Relaxed structures: GaAl2C

The amount of Si in GaAl2C was varied, by putting it in place of one Ga atom in cells of 72, 32 and 16 atoms. In each cell the atoms and the lattice relaxed.

GaAl2C (P63/mmc), relaxed in WC (ABINIT):
{"group": "P6_3/mmc", "cell": {"a": 3.062, "c": 13.205}, "sites": [["Al", "4f", "1/3", "2/3", 0.5789], ["C", "2a", 0, 0, 0], ["Ga", "2c", "1/3", "2/3", 0.25]]}

GaAl2C (P63/mmc), relaxed in optB88-vdW (CP2K):
{"group": "P6_3/mmc", "cell": {"a": 3.087, "c": 13.339}, "sites": [["Al", "4f", "1/3", "2/3", 0.5781], ["C", "2a", 0, 0, 0], ["Ga", "2c", "1/3", "2/3", 0.25]]}

Si substituting for Ga in GaAl2C (P63/mmc), 5.56% Si, relaxed in r2SCAN (our DFT code):
{"group": "P-6m2", "cell": {"a": 9.157, "c": 13.186}, "sites": [["Al", "2g", 0, 0, 0.3272], ["Al", "2h", "1/3", "2/3", 0.3279], ["Al", "2i", "2/3", "1/3", 0.3276], ["Al", "6n", 0.1113, 0.2227, 0.1702], ["Al", "6n", 0.1115, 0.5558, 0.1704], ["Al", "6n", 0.4446, 0.2223, 0.1703], ["Al", "12o", 0.3334, 0, 0.3275], ["C", "6n", 0.2218, 0.1109, 0.2488], ["C", "6n", 0.2222, 0.4445, 0.2495], ["C", "6n", 0.5555, 0.111, 0.2491], ["Ga", "1c", "1/3", "2/3", 0], ["Ga", "1e", "2/3", "1/3", 0], ["Ga", "3k", 0.1112, 0.5556, 0.5], ["Ga", "3k", 0.1113, 0.2226, 0.5], ["Ga", "3k", 0.4445, 0.2223, 0.5], ["Ga", "6l", 0.3282, 0.0009, 0], ["Si", "1a", 0, 0, 0]]}

Si substituting for Ga in GaAl2C (P63/mmc), 5.56% Si, relaxed in PBEsol (our DFT code):
{"group": "P-6m2", "cell": {"a": 9.162, "c": 13.166}, "sites": [["Al", "2g", 0, 0, 0.3278], ["Al", "2h", "1/3", "2/3", 0.3282], ["Al", "2i", "2/3", "1/3", 0.3282], ["Al", "6n", 0.1111, 0.2222, 0.1697], ["Al", "6n", 0.1114, 0.5557, 0.1699], ["Al", "6n", 0.4447, 0.2223, 0.17], ["Al", "12o", 0.0001, 0.3334, 0.328], ["C", "6n", 0.2218, 0.1109, 0.2489], ["C", "6n", 0.2222, 0.4444, 0.2494], ["C", "6n", 0.5555, 0.1111, 0.2492], ["Ga", "1c", "1/3", "2/3", 0], ["Ga", "1e", "2/3", "1/3", 0], ["Ga", "3k", 0.1112, 0.5556, 0.5], ["Ga", "3k", 0.1113, 0.2225, 0.5], ["Ga", "3k", 0.4443, 0.2222, 0.5], ["Ga", "6l", 0.3293, 0.0009, 0], ["Si", "1a", 0, 0, 0]]}

Si substituting for Ga in GaAl2C (P63/mmc), 5.56% Si, relaxed in HSE06 (our DFT code):
{"group": "P-6m2", "cell": {"a": 9.157, "c": 13.262}, "sites": [["Al", "2g", 0, 0, 0.3266], ["Al", "2h", "1/3", "2/3", 0.3273], ["Al", "2i", "2/3", "1/3", 0.3271], ["Al", "6n", 0.1113, 0.2226, 0.1706], ["Al", "6n", 0.1115, 0.5557, 0.1709], ["Al", "6n", 0.4447, 0.2223, 0.1708], ["Al", "12o", 0.3333, 0, 0.3269], ["C", "6n", 0.2218, 0.1109, 0.2486], ["C", "6n", 0.2222, 0.4444, 0.2494], ["C", "6n", 0.5555, 0.111, 0.2491], ["Ga", "1c", "1/3", "2/3", 0], ["Ga", "1e", "2/3", "1/3", 0], ["Ga", "3k", 0.1113, 0.2225, 0.5], ["Ga", "3k", 0.1114, 0.5557, 0.5], ["Ga", "3k", 0.4445, 0.2223, 0.5], ["Ga", "6l", 0.3286, 0.0009, 0], ["Si", "1a", 0, 0, 0]]}

Si substituting for Ga in GaAl2C (P63/mmc), 12.5% Si, relaxed in r2SCAN (our DFT code):
{"group": "P-6m2", "cell": {"a": 6.105, "c": 13.138}, "sites": [["Al", "2g", 0, 0, 0.3263], ["Al", "2i", "2/3", "1/3", 0.1695], ["Al", "6n", 0.0006, 0.5003, 0.3265], ["Al", "6n", 0.1669, 0.3338, 0.1683], ["C", "2h", "1/3", "2/3", 0.2483], ["C", "6n", 0.3329, 0.1664, 0.2479], ["Ga", "1f", "2/3", "1/3", 0.5], ["Ga", "3j", 0.5015, 0.003, 0], ["Ga", "3k", 0.1663, 0.3326, 0.5], ["Si", "1a", 0, 0, 0]]}

Si substituting for Ga in GaAl2C (P63/mmc), 12.5% Si, relaxed in PBEsol (our DFT code):
{"group": "P-6m2", "cell": {"a": 6.107, "c": 13.113}, "sites": [["Al", "2g", 0, 0, 0.327], ["Al", "2i", "2/3", "1/3", 0.1692], ["Al", "6n", 0.0007, 0.5004, 0.3271], ["Al", "6n", 0.1666, 0.3332, 0.1679], ["C", "2h", "1/3", "2/3", 0.2481], ["C", "6n", 0.3329, 0.1664, 0.2481], ["Ga", "1f", "2/3", "1/3", 0.5], ["Ga", "3j", 0.5015, 0.0029, 0], ["Ga", "3k", 0.1663, 0.3327, 0.5], ["Si", "1a", 0, 0, 0]]}

Si substituting for Ga in GaAl2C (P63/mmc), 12.5% Si, relaxed in HSE06 (our DFT code):
{"group": "P-6m2", "cell": {"a": 6.104, "c": 13.209}, "sites": [["Al", "2g", 0, 0, 0.3256], ["Al", "2i", "2/3", "1/3", 0.1699], ["Al", "6n", 0.0007, 0.5003, 0.3258], ["Al", "6n", 0.1668, 0.3336, 0.1686], ["C", "2h", "1/3", "2/3", 0.2481], ["C", "6n", 0.3328, 0.1664, 0.2478], ["Ga", "1f", "2/3", "1/3", 0.5], ["Ga", "3j", 0.5014, 0.0028, 0], ["Ga", "3k", 0.1664, 0.3327, 0.5], ["Si", "1a", 0, 0, 0]]}

Si substituting for Ga in GaAl2C (P63/mmc), 25% Si, relaxed in r2SCAN (our DFT code):
16
Lattice="3.0481 0 0 -1.524 2.6397 0 0 0 26.1743" pbc="T T T"
C 0 0 0.105
Al 1.524 0.88 1.13
Si 0 1.76 3.272
Al 1.524 0.88 5.413
C 0 0 6.438
Al 0 1.76 7.49
Ga 1.524 0.88 9.749
Al 0 1.76 12.014
C 0 0 13.051
Al 1.524 0.88 14.088
Ga 0 1.76 16.359
Al 1.524 0.88 18.63
C 0 0 19.667
Al 0 1.76 20.704
Ga 1.524 0.88 22.969
Al 0 1.76 25.228

Si substituting for Ga in GaAl2C (P63/mmc), 25% Si, relaxed in PBEsol (our DFT code):
16
Lattice="3.0498 0 0 -1.5249 2.6412 0 0 0 26.1277" pbc="T T T"
C 0 0 0.104
Al 1.525 0.88 1.135
Si 0 1.761 3.266
Al 1.525 0.88 5.397
C 0 0 6.428
Al 0 1.761 7.481
Ga 1.525 0.88 9.732
Al 0 1.761 11.987
C 0 0 13.028
Al 1.525 0.88 14.069
Ga 0 1.761 16.33
Al 1.525 0.88 18.591
C 0 0 19.631
Al 0 1.761 20.673
Ga 1.525 0.88 22.928
Al 0 1.761 25.178

Si substituting for Ga in GaAl2C (P63/mmc), 25% Si, relaxed in WC (ABINIT):
16
Lattice="3.0583 0 0 -1.5291 2.6485 0 0 0 26.1456" pbc="T T T"
C 0 0 0.104
Al 1.529 0.883 1.137
Si 0 1.766 3.268
Al 1.529 0.883 5.399
C 0 0 6.432
Al 0 1.766 7.486
Ga 1.529 0.883 9.739
Al 0 1.766 11.997
C 0 0 13.039
Al 1.529 0.883 14.08
Ga 0 1.766 16.341
Al 1.529 0.883 18.602
C 0 0 19.643
Al 0 1.766 20.685
Ga 1.529 0.883 22.943
Al 0 1.766 25.196

Si substituting for Ga in GaAl2C (P63/mmc), 25% Si, relaxed in r2SCAN+D4 (VASP):
16
Lattice="3.0353 0 0 -1.5176 2.6286 0 0 0 26.0372" pbc="T T T"
C 0 0 0.108
Al 1.518 0.876 1.131
Si 0 1.752 3.255
Al 1.518 0.876 5.379
C 0 0 6.402
Al 0 1.752 7.448
Ga 1.518 0.876 9.691
Al 0 1.752 11.944
C 0 0 12.979
Al 1.518 0.876 14.013
Ga 0 1.752 16.273
Al 1.518 0.876 18.534
C 0 0 19.567
Al 0 1.752 20.603
Ga 1.518 0.876 22.856
Al 0 1.752 25.098

Si substituting for Ga in GaAl2C (P63/mmc), 25% Si, relaxed in HSE06 (our DFT code):
16
Lattice="3.0507 0 0 -1.5253 2.642 0 0 0 26.2386" pbc="T T T"
C 0 0 0.121
Al 1.525 0.881 1.148
Si 0 1.761 3.28
Al 1.525 0.881 5.411
C 0 0 6.439
Al 0 1.761 7.485
Ga 1.525 0.881 9.76
Al 0 1.761 12.04
C 0 0 13.076
Al 1.525 0.881 14.113
Ga 0 1.761 16.399
Al 1.525 0.881 18.685
C 0 0 19.722
Al 0 1.761 20.758
Ga 1.525 0.881 23.039
Al 0 1.761 25.313

Si substituting for Ga in GaAl2C (P63/mmc), 25% Si, relaxed in optB88-vdW (CP2K):
16
Lattice="3.0845 0 0 -1.5422 2.6712 0 0 0 26.3347" pbc="T T T"
C 0 0 0.122
Al 1.542 0.89 1.16
Si 0 1.781 3.292
Al 1.542 0.89 5.424
C 0 0 6.462
Al 0 1.781 7.511
Ga 1.542 0.89 9.807
Al 0 1.781 12.093
C 0 0 13.132
Al 1.542 0.89 14.175
Ga 0 1.781 16.459
Al 1.542 0.89 18.743
C 0 0 19.786
Al 0 1.781 20.826
Ga 1.542 0.89 23.111
Al 0 1.781 25.407
